Crystal record: Nb2WCrN4 (Amm2)

This crystal was built from Nb2WCrN4 (Fmm2; itself made from WN by substitution) by rearranging the Cr and W atoms into a pattern of space group Amm2.

We optimised the atoms and lattice with plane-wave PBEsol in VASP, keeping the symmetry. For comparison we relaxed it with the machine-learned potential PET-OMat-S.

Computing times, on virtual CPUs of a shared server
Method | k-points | One run
PBEsol (VASP) | 12×7×7 | 3.4 min on 6 CPUs
PET-OMat-S | n/a | under 1 s on 1 CPU
One run is the wall time to compute the 8-atom cell from scratch, at fixed geometry with those k-points, plus any analysis of its bands, orbitals and charges, which differs between methods.

The density of states is a broadened average over interpolated bands, and can be 20% or more from the value at the Fermi level itself. The spins were started parallel, and another order may lie lower.

The crystal is orthorhombic (Amm2). Its primitive cell in JSON:
{"lattice_angstrom": [[-2.8696, 0.0, 0.0], [0.0, -2.7964, 4.9443], [0.0, 2.7964, 4.9443]], "species": ["N", "N", "N", "N", "Cr", "W", "Nb", "Nb"], "fractional": [[0.5, 0.4141, 0.9253], [0.5, 0.9253, 0.4141], [0.0, 0.6619, 0.1654], [0.0, 0.1654, 0.6619], [0.0, 0.7501, 0.7501], [0.0, 0.2491, 0.2491], [0.5, 0.9961, 0.9961], [0.5, 0.5047, 0.5047]]}

Property | PBEsol | PET-OMat-S
Formation energy (eV/atom) | −0.950 | −0.758
Spin moment per atom (μB) | 0.18 | n/a
Volume per atom (Å³) | 9.92 | 10.25
Bulk modulus (GPa) | n/a | 312
Density of states at E_F (states/eV per atom) | 0.38 | n/a

It has no band gap in PBEsol, and the states at the Fermi level are mainly Cr d.

At 0 K, PET-OMat-S finds no imaginary vibration in a supercell of 16 atoms.